Tetragonal Mo8CP3 from first principles

Mo8CP3 was built from Mo2B (I4/mcm) by replacing B by P, then replacing 25% of the P by C in an ordered pattern.

The geometry is from r2SCAN (our DFT code, 500 eV cutoff) under symmetry constraints. Values from the hybrid HSE06 (our DFT code), PBEsol (Quantum ESPRESSO) and the machine-learned potential PET-OMat-S follow a separate relaxation.

Computing times, on virtual CPUs of a shared Intel Xeon server
Method | k-points | One run
r2SCAN (our DFT code) | 6×6×6 | 96 s on 1 CPU
r2SCAN (VASP) | 6×6×6 | not given
PBEsol (Quantum ESPRESSO) | 6×6×6 | not given
mBEEF (VASP) | 6×6×6 | not given
r2SCAN+rVV10 (our DFT code) | 6×6×6 | 93 s on 1 CPU
HSE06 (our DFT code) | 6×6×6 | 2.3 min on 6 CPUs
PET-OMat-S | n/a | under 1 s on 1 CPU
One run is the wall time to compute the 12-atom cell from scratch, at fixed geometry with those k-points, plus any analysis of its bands, orbitals and charges, which differs between methods.

The formation energy's elemental references include diamond-cubic C and orthorhombic P. HSE06 tends to make a metal's bands too wide and its moments too large, so a GGA is often nearer to measurement. The density of states is a broadened average over interpolated bands, and can be 20% or more from the value at the Fermi level itself.

Method | Formation energy (eV/atom) | Volume per atom (Å³) | Bulk modulus (GPa) | Density of states within 0.4 eV of E_F (states/eV per atom)
r2SCAN | −0.152 | 13.54 | n/a | 0.67
HSE06 | −0.154 | 13.31 | n/a | 0.55
PBEsol | −0.234 | 13.27 | n/a | 0.69
PET-OMat-S | −0.173 | 13.72 | 237 | n/a

It has no band gap in r2SCAN, and the states at the Fermi level are mainly Mo d. It has none in HSE06 either.

At 0 K, PET-OMat-S finds no imaginary vibration in a supercell of 24 atoms. Its r2SCAN energy of mixing from Mo2P and Mo2C in the I4/mcm structure is +44 meV/atom.

The crystal is tetragonal, P422 (No. 89), with a = 5.608 Å, c = 5.167 Å. Its sites are C 1a (0, 0, 0); P 1d (1/2, 1/2, 1/2), 1b (0, 0, 1/2), 1c (1/2, 1/2, 0); Mo 8p (0.163, 0.321, 0.235).